Crystal record: Ti4Rh8Ni3Pd (I4/mmm)

This crystal was derived from TiRh2Ni (P4/mmm) by replacing 25% of the Ni by Pd in an ordered pattern.

How was it computed?
Structure relaxed by r2SCAN in the program VASP. Relaxed separately: PBEsol (VASP) and the machine-learned potential PET-OMat-S.

Computing times, on virtual CPUs of a shared AMD EPYC server
Method | k-points | One run
r2SCAN (VASP) | 6×6×6 | 5.3 min on 16 CPUs
PBEsol (VASP) | 6×6×6 | 2.6 min on 8 CPUs
PET-OMat-S | n/a | under 1 s on 1 CPU
One run is the wall time to compute the 16-atom cell from scratch, at fixed geometry with those k-points, plus any analysis of its bands, orbitals and charges, which differs between methods.

The properties listed below are for a state with no moment on Ni. The density of states is a broadened average over interpolated bands, and can be 20% or more from the value at the Fermi level itself.

What does the calculation predict?
Property | Method and value
Formation energy (eV/atom) | r2SCAN gives −0.615, PBEsol gives −0.599, PET-OMat-S gives −0.585
Volume per atom (Å³) | r2SCAN gives 13.45, PBEsol gives 13.18, PET-OMat-S gives 13.70
Bulk modulus (GPa) | PET-OMat-S gives 210
Density of states within 0.4 eV of E_F (states/eV per atom) | r2SCAN gives 0.86, PBEsol gives 0.89

It has no band gap in r2SCAN, and the states at the Fermi level are mainly Rh d and Ni d.

What is known of its stability?
At 0 K, PET-OMat-S finds no imaginary vibration at the zone centre. Its r2SCAN energy of mixing from TiRh2Ni and TiRh2Pd in the P4/mmm structure is +4 meV/atom.

Where are the atoms?
The crystal is tetragonal (I4/mmm). Its primitive cell in extended XYZ format, in Å:
16
Lattice="-3.8439 -3.8439 -3.6421 3.8439 3.8439 -3.6421 3.8439 -3.8439 -3.6421" pbc="T T T"
Ti 3.832 3.832 -3.642
Ti 3.832 0.012 -3.642
Ti 3.856 -0.012 -7.284
Ti 0.012 0.012 -3.642
Pd -1.922 -1.922 -3.642
Ni 1.922 -1.922 -7.284
Ni 1.922 -1.922 -3.642
Ni 1.922 1.922 -3.642
Rh 3.824 -1.922 -9.064
Rh 0.02 -1.922 -5.504
Rh 3.863 1.922 -5.422
Rh 3.824 -1.922 -5.504
Rh 1.922 -0.02 -5.422
Rh 1.922 -3.824 -5.422
Rh 5.766 0.02 -5.504
Rh 1.922 -0.02 -1.862